Relaxed structures: IrSi

Films of IrSi with (001) faces were cut to different thicknesses. Each has the bulk's composition, and bare surfaces. The in-plane lattice was held at the bulk's, and all atoms relaxed.

The (001) surface of IrSi (Pnma), 12.5 Å film, relaxed in PBEsol (VASP):
16
Lattice="5.5329 0 0 0 3.2426 0 0 0 24.731" pbc="T T F"
Si 4.344 2.432 6.675
Ir 2.761 0.811 7.473
Ir 0.039 0.811 7.929
Si 1.716 2.432 8.863
Si 3.798 0.811 9.618
Ir 5.499 2.432 10.527
Ir 2.747 2.432 11.076
Si 1.023 0.811 11.96
Si 4.51 2.432 12.771
Ir 2.786 0.811 13.655
Ir 0.034 0.811 14.204
Si 1.735 2.432 15.113
Si 3.817 0.811 15.868
Ir 5.494 2.432 16.802
Ir 2.772 2.432 17.258
Si 1.189 0.811 18.056
